Relaxed structures: Rb2SnPbAsBi

The Pb and Sn atoms of Rb2SnPbAsBi were arranged in different patterns on the sites that they share. All patterns used one cell of 24 atoms with 8 of these sites, and the atoms and the lattice relaxed.

Rb2SnPbAsBi (P3m1), P3m1 order with 0% unlike pairs, relaxed in HSE06 (VASP):
{"group": "P3m1", "cell": {"a": 4.453, "c": 13.452}, "sites": [["As", "1b", "1/3", "2/3", 0.1878], ["Bi", "1a", 0, 0, 0.6895], ["Pb", "1c", "2/3", "1/3", 0.2822], ["Rb", "1a", 0, 0, 0.0157], ["Rb", "1b", "1/3", "2/3", 0.4922], ["Sn", "1c", "2/3", "1/3", 0.7995]]}

Rb2SnPbAsBi (P3m1), P3m1 order with 0% unlike pairs, relaxed in PBEsol (VASP):
{"group": "P3m1", "cell": {"a": 4.434, "c": 13.119}, "sites": [["As", "1a", 0, 0, 0.1857], ["Bi", "1c", "2/3", "1/3", 0.6888], ["Pb", "1b", "1/3", "2/3", 0.2829], ["Rb", "1a", 0, 0, 0.4917], ["Rb", "1c", "2/3", "1/3", 0.0157], ["Sn", "1b", "1/3", "2/3", 0.8021]]}

Rb2SnPbAsBi (P3m1), P3m1 order with 0% unlike pairs, relaxed in r2SCAN (VASP):
{"group": "P3m1", "cell": {"a": 4.476, "c": 13.286}, "sites": [["As", "1b", "1/3", "2/3", 0.8126], ["Bi", "1a", 0, 0, 0.311], ["Pb", "1c", "2/3", "1/3", 0.7169], ["Rb", "1a", 0, 0, 0.9846], ["Rb", "1b", "1/3", "2/3", 0.5085], ["Sn", "1c", "2/3", "1/3", 0.1996]]}

Rb2SnPbAsBi (Pm), relaxed in HSE06 (VASP):
{"group": "Pm", "cell": {"a": 7.696, "b": 4.44, "c": 13.489, "beta": 90.01}, "sites": [["As", "1a", 0.3264, 0, 0.8083], ["As", "1b", 0.8392, 0.5, 0.8139], ["Bi", "1a", 0.0038, 0, 0.3082], ["Bi", "1b", 0.4973, 0.5, 0.315], ["Pb", "1a", 0.6622, 0, 0.1972], ["Pb", "1a", 0.6708, 0, 0.7179], ["Rb", "1a", 0.0046, 0, 0.988], ["Rb", "1a", 0.3275, 0, 0.5128], ["Rb", "1b", 0.4953, 0.5, 0.9799], ["Rb", "1b", 0.8395, 0.5, 0.504], ["Sn", "1b", 0.1612, 0.5, 0.7205], ["Sn", "1b", 0.1723, 0.5, 0.2006]]}

Rb2SnPbAsBi (Pm), relaxed in PBEsol (VASP):
{"group": "Pm", "cell": {"a": 7.665, "b": 4.423, "c": 13.148, "beta": 90.01}, "sites": [["As", "1a", 0.3268, 0, 0.8101], ["As", "1b", 0.8391, 0.5, 0.8157], ["Bi", "1a", 0.0036, 0, 0.3091], ["Bi", "1b", 0.4972, 0.5, 0.3162], ["Pb", "1a", 0.6619, 0, 0.1949], ["Pb", "1a", 0.6706, 0, 0.7169], ["Rb", "1a", 0.0043, 0, 0.9875], ["Rb", "1a", 0.3277, 0, 0.5129], ["Rb", "1b", 0.4956, 0.5, 0.98], ["Rb", "1b", 0.8391, 0.5, 0.505], ["Sn", "1b", 0.1617, 0.5, 0.7195], ["Sn", "1b", 0.1722, 0.5, 0.1984]]}

Rb2SnPbAsBi (Pm), relaxed in r2SCAN (VASP):
{"group": "Pm", "cell": {"a": 7.737, "b": 4.464, "c": 13.317, "beta": 90.0}, "sites": [["As", "1a", 0.3265, 0, 0.8091], ["As", "1b", 0.8394, 0.5, 0.814], ["Bi", "1a", 0.0033, 0, 0.309], ["Bi", "1b", 0.4975, 0.5, 0.315], ["Pb", "1a", 0.6626, 0, 0.1956], ["Pb", "1a", 0.6705, 0, 0.717], ["Rb", "1a", 0.0041, 0, 0.9881], ["Rb", "1a", 0.328, 0, 0.5126], ["Rb", "1b", 0.4957, 0.5, 0.9806], ["Rb", "1b", 0.8389, 0.5, 0.5052], ["Sn", "1b", 0.162, 0.5, 0.72], ["Sn", "1b", 0.1715, 0.5, 0.2]]}

Rb2SnPbAsBi (Cm), relaxed in PBEsol (VASP):
{"group": "Cm", "cell": {"a": 15.224, "b": 8.853, "c": 13.224, "beta": 90.08}, "sites": [["As", "2a", 0.3328, 0.5, 0.8091], ["As", "2a", 0.336, 0, 0.815], ["As", "4b", 0.0813, 0.2546, 0.8116], ["Bi", "2a", 0.0002, 0, 0.3171], ["Bi", "2a", 0.0024, 0.5, 0.3095], ["Bi", "4b", 0.2492, 0.2525, 0.3136], ["Pb", "2a", 0.1665, 0, 0.1948], ["Pb", "2a", 0.1671, 0, 0.717], ["Pb", "4b", 0.4177, 0.2539, 0.1943], ["Rb", "2a", 0.0023, 0.5, 0.9869], ["Rb", "2a", 0.3327, 0.5, 0.5148], ["Rb", "2a", 0.3357, 0, 0.5064], ["Rb", "2a", 0.4999, 0.5, 0.979], ["Rb", "4b", 0.0816, 0.2544, 0.5105], ["Rb", "4b", 0.2493, 0.2531, 0.9826], ["Sn", "2a", 0.1647, 0.5, 0.7197], ["Sn", "2a", 0.1696, 0.5, 0.1978], ["Sn", "4b", 0.4159, 0.2463, 0.7201]]}

Rb2SnPbAsBi (Cm), relaxed in r2SCAN (VASP):
{"group": "Cm", "cell": {"a": 15.456, "b": 8.916, "c": 13.328, "beta": 90.0}, "sites": [["As", "2a", 0.3333, 0, 0.1909], ["As", "2a", 0.3366, 0.5, 0.1864], ["As", "4b", 0.0817, 0.2452, 0.1893], ["Bi", "2a", 0.0004, 0.5, 0.6843], ["Bi", "2a", 0.0016, 0, 0.691], ["Bi", "4b", 0.2491, 0.2477, 0.6873], ["Pb", "2a", 0.1656, 0.5, 0.8042], ["Pb", "2a", 0.1677, 0.5, 0.2833], ["Pb", "4b", 0.4164, 0.2461, 0.8044], ["Rb", "2a", 0.002, 0, 0.0118], ["Rb", "2a", 0.3333, 0, 0.4869], ["Rb", "2a", 0.336, 0.5, 0.4943], ["Rb", "2a", 0.4999, 0, 0.0194], ["Rb", "4b", 0.0821, 0.2456, 0.4908], ["Rb", "4b", 0.249, 0.247, 0.0159], ["Sn", "2a", 0.1655, 0, 0.2803], ["Sn", "2a", 0.1678, 0, 0.7998], ["Sn", "4b", 0.4168, 0.2532, 0.2799]]}

Rb2SnPbAsBi (P3m1), P3m1 order with 50% unlike pairs, relaxed in HSE06 (VASP):
{"group": "P3m1", "cell": {"a": 8.873, "c": 13.502}, "sites": [["As", "1b", "1/3", "2/3", 0.1895], ["As", "3d", 0.3396, 0.1698, 0.1897], ["Bi", "1c", "2/3", "1/3", 0.6888], ["Bi", "3d", 0.1647, 0.3294, 0.6874], ["Pb", "1a", 0, 0, 0.283], ["Pb", "3d", 0.0013, 0.5006, 0.803], ["Rb", "1b", "1/3", "2/3", 0.49], ["Rb", "1c", "2/3", "1/3", 0.0154], ["Rb", "3d", 0.1648, 0.3295, 0.0164], ["Rb", "3d", 0.339, 0.1695, 0.4914], ["Sn", "1a", 0, 0, 0.7986], ["Sn", "3d", 0.5005, 0.001, 0.2795]]}

Rb2SnPbAsBi (P3m1), P3m1 order with 50% unlike pairs, relaxed in PBEsol (VASP):
{"group": "P3m1", "cell": {"a": 8.823, "c": 13.22}, "sites": [["As", "1b", "1/3", "2/3", 0.188], ["As", "3d", 0.3396, 0.1698, 0.1883], ["Bi", "1c", "2/3", "1/3", 0.6878], ["Bi", "3d", 0.1644, 0.3288, 0.6861], ["Pb", "1a", 0, 0, 0.2834], ["Pb", "3d", 0.0019, 0.501, 0.8056], ["Rb", "1b", "1/3", "2/3", 0.489], ["Rb", "1c", "2/3", "1/3", 0.0159], ["Rb", "3d", 0.1649, 0.3298, 0.0176], ["Rb", "3d", 0.3388, 0.1694, 0.4895], ["Sn", "1a", 0, 0, 0.8017], ["Sn", "3d", 0.5002, 0.0005, 0.2801]]}

Rb2SnPbAsBi (P3m1), P3m1 order with 50% unlike pairs, relaxed in r2SCAN (VASP):
{"group": "P3m1", "cell": {"a": 8.922, "c": 13.328}, "sites": [["As", "1b", "1/3", "2/3", 0.1886], ["As", "3d", 0.3397, 0.1699, 0.1892], ["Bi", "1c", "2/3", "1/3", 0.6888], ["Bi", "3d", 0.1648, 0.3296, 0.6871], ["Pb", "1a", 0, 0, 0.2837], ["Pb", "3d", 0.0014, 0.5007, 0.8044], ["Rb", "1b", "1/3", "2/3", 0.4898], ["Rb", "1c", "2/3", "1/3", 0.0145], ["Rb", "3d", 0.1648, 0.3296, 0.016], ["Rb", "3d", 0.3388, 0.1694, 0.4909], ["Sn", "1a", 0, 0, 0.7995], ["Sn", "3d", 0.5004, 0.0009, 0.2799]]}
